Relaxed structures: Mg6PtIn2

In Mg6PtIn2, one In atom in 12 was replaced by Ga, Ag or Cd. All runs used one cell of 54 atoms, in which the atoms and the lattice relaxed.

Ga substituting for In in Mg6PtIn2 (P31m), 1 in 12, relaxed in r2SCAN:
{"group": "R3", "cell": {"a": 13.864, "c": 20.374}, "sites": [["Ga", "3a", 0, 0, 0.4162], ["In", "3a", 0, 0, 0.083], ["In", "3a", 0, 0, 0.2492], ["In", "3a", 0, 0, 0.5846], ["In", "3a", 0, 0, 0.7503], ["In", "3a", 0, 0, 0.9161], ["In", "9b", 0.0001, 0.3339, 0.75], ["In", "9b", 0.0004, 0.3336, 0.9166], ["Mg", "9b", 0.0812, 0.5833, 0.5838], ["Mg", "9b", 0.082, 0.5826, 0.9157], ["Mg", "9b", 0.0825, 0.8329, 0.584], ["Mg", "9b", 0.0854, 0.5782, 0.7498], ["Mg", "9b", 0.0864, 0.8457, 0.4168], ["Mg", "9b", 0.0871, 0.5796, 0.4169], ["Mg", "9b", 0.2066, 0.0886, 0.4983], ["Mg", "9b", 0.2069, 0.0893, 0.3348], ["Mg", "9b", 0.212, 0.4527, 0.3344], ["Mg", "9b", 0.2124, 0.4524, 0.4994], ["Mg", "9b", 0.2126, 0.0927, 0.1659], ["Mg", "9b", 0.2128, 0.0927, 0.0005], ["Pt", "9b", 0.0008, 0.6687, 0.4963], ["Pt", "9b", 0.001, 0.6653, 0.0036]]}

Ga substituting for In in Mg6PtIn2 (P31m), 1 in 12, relaxed in PBEsol:
{"group": "R3", "cell": {"a": 13.837, "c": 20.25}, "sites": [["Ga", "3a", 0, 0, 0.7497], ["In", "3a", 0, 0, 0.0836], ["In", "3a", 0, 0, 0.2495], ["In", "3a", 0, 0, 0.4164], ["In", "3a", 0, 0, 0.5831], ["In", "3a", 0, 0, 0.9174], ["In", "9b", 0, 0.3338, "1/12"], ["In", "9b", 0.0003, 0.3335, 0.25], ["Mg", "9b", 0.0815, 0.5832, 0.917], ["Mg", "9b", 0.0822, 0.5824, 0.2491], ["Mg", "9b", 0.0827, 0.8332, 0.9173], ["Mg", "9b", 0.0868, 0.5773, 0.0832], ["Mg", "9b", 0.0875, 0.8478, 0.7501], ["Mg", "9b", 0.0882, 0.5784, 0.7502], ["Mg", "9b", 0.2075, 0.0895, 0.8316], ["Mg", "9b", 0.2078, 0.0902, 0.6682], ["Mg", "9b", 0.2123, 0.4527, 0.6678], ["Mg", "9b", 0.2126, 0.4522, 0.8326], ["Mg", "9b", 0.2127, 0.0931, 0.4992], ["Mg", "9b", 0.2131, 0.0932, 0.3339], ["Pt", "9b", 0.0006, 0.6686, 0.8287], ["Pt", "9b", 0.0009, 0.6654, 0.3379]]}

Ga substituting for In in Mg6PtIn2 (P31m), 1 in 12, relaxed in HSE06:
{"group": "R3", "cell": {"a": 13.925, "c": 20.435}, "sites": [["Ga", "3a", 0, 0, 0.4163], ["In", "3a", 0, 0, 0.0831], ["In", "3a", 0, 0, 0.2495], ["In", "3a", 0, 0, 0.5842], ["In", "3a", 0, 0, 0.7503], ["In", "3a", 0, 0, 0.9163], ["In", "9b", 0.0002, 0.3338, 0.75], ["In", "9b", 0.0003, 0.3335, 0.9166], ["Mg", "9b", 0.0809, 0.5837, 0.5837], ["Mg", "9b", 0.0818, 0.5829, 0.9158], ["Mg", "9b", 0.0821, 0.8323, 0.584], ["Mg", "9b", 0.0854, 0.5784, 0.7498], ["Mg", "9b", 0.0864, 0.8454, 0.4167], ["Mg", "9b", 0.0869, 0.8406, 0.7502], ["Mg", "9b", 0.2077, 0.09, 0.4982], ["Mg", "9b", 0.2079, 0.0907, 0.3349], ["Mg", "9b", 0.2126, 0.4523, 0.3345], ["Mg", "9b", 0.2129, 0.4518, 0.4993], ["Mg", "9b", 0.2131, 0.0938, 0.1659], ["Mg", "9b", 0.2135, 0.0939, 0.0006], ["Pt", "9b", 0.0006, 0.6686, 0.4962], ["Pt", "9b", 0.0009, 0.6654, 0.0038]]}

Ag substituting for In in Mg6PtIn2 (P31m), 1 in 12, relaxed in r2SCAN:
{"group": "R3", "cell": {"a": 13.89, "c": 20.221}, "sites": [["Ag", "3a", 0, 0, 0.7495], ["In", "3a", 0, 0, 0.0838], ["In", "3a", 0, 0, 0.2499], ["In", "3a", 0, 0, 0.4164], ["In", "3a", 0, 0, 0.5863], ["In", "3a", 0, 0, 0.9143], ["In", "9b", 0, 0.3332, 0.5832], ["In", "9b", 0.0002, 0.3335, "1/12"], ["Mg", "9b", 0.082, 0.582, 0.9172], ["Mg", "9b", 0.0825, 0.5818, 0.2494], ["Mg", "9b", 0.0835, 0.8345, 0.9168], ["Mg", "9b", 0.0865, 0.5788, 0.0833], ["Mg", "9b", 0.0866, 0.8456, 0.7499], ["Mg", "9b", 0.0875, 0.8416, 0.0836], ["Mg", "9b", 0.2076, 0.0887, 0.8311], ["Mg", "9b", 0.208, 0.0892, 0.6685], ["Mg", "9b", 0.2116, 0.0917, 0.4998], ["Mg", "9b", 0.2126, 0.454, 0.6674], ["Mg", "9b", 0.2127, 0.4528, 0.833], ["Mg", "9b", 0.2129, 0.0926, 0.3336], ["Pt", "9b", 0.0003, 0.6658, 0.4968], ["Pt", "9b", 0.0012, 0.6678, 0.6699]]}

Ag substituting for In in Mg6PtIn2 (P31m), 1 in 12, relaxed in PBEsol:
{"group": "R3", "cell": {"a": 13.858, "c": 20.104}, "sites": [["Ag", "3a", 0, 0, 0.416], ["In", "3a", 0, 0, 0.083], ["In", "3a", 0, 0, 0.2525], ["In", "3a", 0, 0, 0.5815], ["In", "3a", 0, 0, 0.7506], ["In", "3a", 0, 0, 0.9165], ["In", "9b", 0.0001, 0.3331, 0.2499], ["In", "9b", 0.0003, 0.3336, 0.75], ["Mg", "9b", 0.0818, 0.5821, 0.5838], ["Mg", "9b", 0.0821, 0.5818, 0.9159], ["Mg", "9b", 0.0834, 0.8343, 0.5836], ["Mg", "9b", 0.0878, 0.5774, 0.7499], ["Mg", "9b", 0.0878, 0.8487, 0.4165], ["Mg", "9b", 0.0888, 0.8443, 0.7504], ["Mg", "9b", 0.2072, 0.089, 0.4975], ["Mg", "9b", 0.2077, 0.0896, 0.3354], ["Mg", "9b", 0.2119, 0.0923, 0.1662], ["Mg", "9b", 0.2127, 0.4535, 0.3343], ["Mg", "9b", 0.2128, 0.4524, 0.4995], ["Mg", "9b", 0.2131, 0.0931, 0.0004], ["Pt", "9b", 0.0002, 0.6654, 0.0045], ["Pt", "9b", 0.0006, 0.6658, 0.1621]]}

Ag substituting for In in Mg6PtIn2 (P31m), 1 in 12, relaxed in HSE06:
{"group": "R3", "cell": {"a": 13.957, "c": 20.255}, "sites": [["Ag", "3a", 0, 0, 0.7498], ["In", "3a", 0, 0, 0.0837], ["In", "3a", 0, 0, 0.25], ["In", "3a", 0, 0, 0.4165], ["In", "3a", 0, 0, 0.5868], ["In", "3a", 0, 0, 0.9134], ["In", "9b", 0, 0.3334, 0.0833], ["In", "9b", 0.0002, 0.3334, 0.2499], ["Mg", "9b", 0.082, 0.5821, 0.9171], ["Mg", "9b", 0.0824, 0.582, 0.2495], ["Mg", "9b", 0.0835, 0.8343, 0.9167], ["Mg", "9b", 0.0867, 0.5792, 0.0833], ["Mg", "9b", 0.0868, 0.8448, 0.7499], ["Mg", "9b", 0.0873, 0.8414, 0.0836], ["Mg", "9b", 0.2091, 0.0907, 0.6684], ["Mg", "9b", 0.2092, 0.0903, 0.8312], ["Mg", "9b", 0.212, 0.0927, 0.4997], ["Mg", "9b", 0.2129, 0.0929, 0.0006], ["Mg", "9b", 0.2134, 0.4525, 0.833], ["Mg", "9b", 0.2134, 0.0937, 0.3337], ["Pt", "9b", 0.0002, 0.666, 0.4969], ["Pt", "9b", 0.001, 0.6676, 0.6698]]}

Cd substituting for In in Mg6PtIn2 (P31m), 1 in 12, relaxed in r2SCAN:
{"group": "R3", "cell": {"a": 13.9, "c": 20.346}, "sites": [["Cd", "3a", 0, 0, 0.4166], ["In", "3a", 0, 0, 0.0833], ["In", "3a", 0, 0, 0.2509], ["In", "3a", 0, 0, 0.5824], ["In", "3a", 0, 0, 0.75], ["In", "3a", 0, 0, 0.9168], ["In", "9b", 0, 0.3332, 0.9165], ["In", "9b", 0, 0.3333, 0.7499], ["Mg", "9b", 0.0842, 0.5817, 0.5835], ["Mg", "9b", 0.0843, 0.5817, 0.9167], ["Mg", "9b", 0.0846, 0.8361, 0.5832], ["Mg", "9b", 0.0857, 0.8394, 0.4167], ["Mg", "9b", 0.0858, 0.8385, 0.7501], ["Mg", "9b", 0.0858, 0.5808, 0.75], ["Mg", "9b", 0.2116, 0.0913, 0.3339], ["Mg", "9b", 0.2117, 0.0912, 0.4993], ["Mg", "9b", 0.2126, 0.0921, 0.1665], ["Mg", "9b", 0.2127, 0.4539, 0.3336], ["Mg", "9b", 0.2129, 0.0925, 0.8333], ["Mg", "9b", 0.2129, 0.0925, 0.0001], ["Pt", "9b", 0.0002, 0.6667, 0.499], ["Pt", "9b", 0.0003, 0.6668, 0.3343]]}

Cd substituting for In in Mg6PtIn2 (P31m), 1 in 12, relaxed in PBEsol:
{"group": "R3", "cell": {"a": 13.867, "c": 20.227}, "sites": [["Cd", "3a", 0, 0, 0.7499], ["In", "3a", 0, 0, 0.0833], ["In", "3a", 0, 0, 0.25], ["In", "3a", 0, 0, 0.4167], ["In", "3a", 0, 0, 0.584], ["In", "3a", 0, 0, 0.916], ["In", "9b", 0, 0.3332, 0.2499], ["In", "9b", 0.0001, 0.3334, 0.0832], ["Mg", "9b", 0.0848, 0.5811, 0.9169], ["Mg", "9b", 0.0848, 0.581, 0.2499], ["Mg", "9b", 0.0853, 0.8373, 0.9167], ["Mg", "9b", 0.0864, 0.58, 0.0834], ["Mg", "9b", 0.0864, 0.8411, 0.75], ["Mg", "9b", 0.0864, 0.8398, 0.0834], ["Mg", "9b", 0.2115, 0.0916, 0.6673], ["Mg", "9b", 0.2115, 0.0915, 0.8325], ["Mg", "9b", 0.2128, 0.4535, 0.667], ["Mg", "9b", 0.2129, 0.0926, 0.4998], ["Mg", "9b", 0.213, 0.0929, 0.3335], ["Mg", "9b", 0.2131, 0.4535, 0.8333], ["Pt", "9b", 0.0003, 0.6669, 0.8322], ["Pt", "9b", 0.0003, 0.6669, 0.6678]]}

Cd substituting for In in Mg6PtIn2 (P31m), 1 in 12, relaxed in HSE06:
{"group": "R3", "cell": {"a": 13.965, "c": 20.396}, "sites": [["Cd", "3a", 0, 0, 0.4166], ["In", "3a", 0, 0, 0.0834], ["In", "3a", 0, 0, 0.251], ["In", "3a", 0, 0, 0.5822], ["In", "3a", 0, 0, 0.75], ["In", "3a", 0, 0, 0.9169], ["In", "9b", 0.0001, 0.3334, 0.4166], ["In", "9b", 0.0002, 0.3335, 0.5832], ["Mg", "9b", 0.0843, 0.5818, 0.9168], ["Mg", "9b", 0.0843, 0.5818, 0.5835], ["Mg", "9b", 0.0846, 0.582, 0.2498], ["Mg", "9b", 0.0854, 0.8378, 0.0834], ["Mg", "9b", 0.0855, 0.838, 0.7501], ["Mg", "9b", 0.0856, 0.8384, 0.4167], ["Mg", "9b", 0.2127, 0.0927, 0.3338], ["Mg", "9b", 0.2128, 0.0927, 0.4994], ["Mg", "9b", 0.2132, 0.0935, 0.8333], ["Mg", "9b", 0.2132, 0.0932, 0.1665], ["Mg", "9b", 0.2132, 0.0932, 0.6669], ["Mg", "9b", 0.2134, 0.0935, 0.0001], ["Pt", "9b", 0.0001, 0.6669, 0.6674], ["Pt", "9b", 0.0001, 0.6669, 0.8325]]}
